Crystal record: BaSrMg4Sb4 (C2/m)

This crystal was built from BaMg2Sb2 (P-3m1) by replacing 50% of the Ba by Sr in an ordered pattern.

How was it computed?
We optimised the atoms and lattice with plane-wave PBEsol in VASP, keeping the symmetry. We then ran the hybrid HSE06 (VASP) on the result.

Computing times, on virtual CPUs of a shared server
Method | k-points | Work | Runs | Total CPU time
PBEsol (VASP) | 5×5×5 | 3 cells of 10 atoms, relaxed, with phonons, elastic constants and thermal expansion | 330 | 38 h
r2SCAN (VASP) | 5×5×5 | 3 cells of 10 atoms, fixed geometry | 9 | 60 min
HSE06 (VASP) | 3×3×3 | 2 cells of 10 atoms, fixed geometry | 2 | 81 min
This crystal was computed as one of a series. A total includes any relaxation, mostly from another method's geometry, and further runs for band edges, spin states, other properties or references, whose cells and meshes can differ.

The thermal expansion is from quasi-harmonic theory to first order, for the perfect crystal. Against 85 measured crystals, PBEsol's mean coefficient was typically 8% off in insulators and 12% in metals, mostly too low, and one time in ten a quarter off or more. The phonons were computed in supercells, with k-meshes of their own. The learned potential's expansion is only a rough guide: typically 10% off PBEsol's, and at times a third or more.

What does the calculation predict?
Property | Method and value
Band gap (eV) | PBEsol gives 0.84, HSE06 gives 1.48
Formation energy (eV/atom) | PBEsol gives −0.765
Volume per atom (Å³) | PBEsol gives 30.71
Mean linear thermal expansion coefficient at 300 K (10⁻⁶/K) | PBEsol gives 13.8

In PBEsol the gap is indirect; the valence edge is mainly Sb p. Local-orbital PBE in the program CP2K has no result, as its relaxation didn't settle in 14 steps.

What is known of its stability?
At 0 K, PBEsol finds no imaginary vibration at the zone centre. Its PBEsol energy of mixing from BaMg2Sb2 and SrMg2Sb2 in the P-3m1 structure is +3 meV/atom.

Where are the atoms?
data_BaSrMg4Sb4
_symmetry_space_group_name_H-M 'C2/m'
_symmetry_Int_Tables_number 12
_cell_length_a 17.821
_cell_length_b 4.739
_cell_length_c 8.186
_cell_angle_alpha 90
_cell_angle_beta 117.33
_cell_angle_gamma 90
loop_
_atom_site_label
_atom_site_fract_x
_atom_site_fract_y
_atom_site_fract_z
Mg1 0.3124 0 0.6447
Mg2 0.8139 0 0.1479
Sb1 0.1297 0 0.4589
Sb2 0.37 0 0.033
Sr1 0 0 0
Ba1 0 0.5 0.5